Relaxed structures: MgCuSn

In MgCuSn, every Cu atom was replaced by Li or Au. Each began in the structure of MgCuSn, and the atoms and the lattice relaxed within its symmetry.

MgAuSn (F-43m), held on the lattice of MgCuSn, relaxed in PBEsol (GPAW):
{"group": "F-43m", "cell": {"a": 6.153}, "sites": [["Au", "4a", 0, 0, 0], ["Mg", "4d", 0.25, 0.25, 0.75], ["Sn", "4c", 0.25, 0.25, 0.25]]}
